Relaxed structures: CoAuGe2

Films of CoAuGe2 with (100) faces were cut to different thicknesses. Each has the bulk's composition, and bare surfaces. Indices refer to the conventional cell of the ordered crystal (Pmn21). The in-plane lattice was held at the bulk's, and all atoms relaxed.

The (100) surface of CoAuGe2 (Pmn21), 3.6 Å film, relaxed in PBE (GPAW):
8
Lattice="5.7355 0 0 0 6.1469 0 0 0 14.8212" pbc="T T F"
Ge 2.886 5.817 6.067
Au 3.834 2.068 6.274
Ge 5.467 0.033 7.319
Co 1.6 1.303 7.354
Ge 0.269 3.106 7.502
Co 4.136 4.377 7.467
Au 1.902 5.141 8.548
Ge 2.85 2.743 8.755

The (100) surface of CoAuGe2 (Pmn21), 5.5 Å film, relaxed in PBE (GPAW):
12
Lattice="5.7355 0 0 0 6.1469 0 0 0 16.6425" pbc="T T F"
Ge 0.727 3.25 6.24
Au 4.263 2.037 6.441
Ge 3.122 5.76 6.591
Co 1.392 1.166 7.034
Ge 5.251 0.469 8.321
Ge 2.614 2.661 8.321
Co 4.12 4.501 8.321
Au 1.236 4.824 8.321
Co 1.392 1.166 9.608
Ge 3.122 5.76 10.051
Au 4.263 2.037 10.202
Ge 0.727 3.25 10.403

The (100) surface of CoAuGe2 (Pmn21), 7.3 Å film, relaxed in PBE (GPAW):
16
Lattice="5.7355 0 0 0 6.1469 0 0 0 18.4637" pbc="T T F"
Ge 1.409 2.231 6.246
Ge 3.483 5.223 6.387
Au 4.676 2.61 6.92
Au 0.975 4.716 7.057
Co 2.59 0.863 7.658
Ge 0.098 0.7 8.325
Ge 2.729 3.228 8.544
Co 4.366 5.017 8.601
Ge 3.007 0.155 9.92
Co 1.369 1.943 9.863
Ge 5.637 3.774 10.138
Co 3.145 3.937 10.806
Au 4.761 1.642 11.407
Au 1.06 5.683 11.543
Ge 2.253 2.15 12.076
Ge 4.327 5.305 12.218
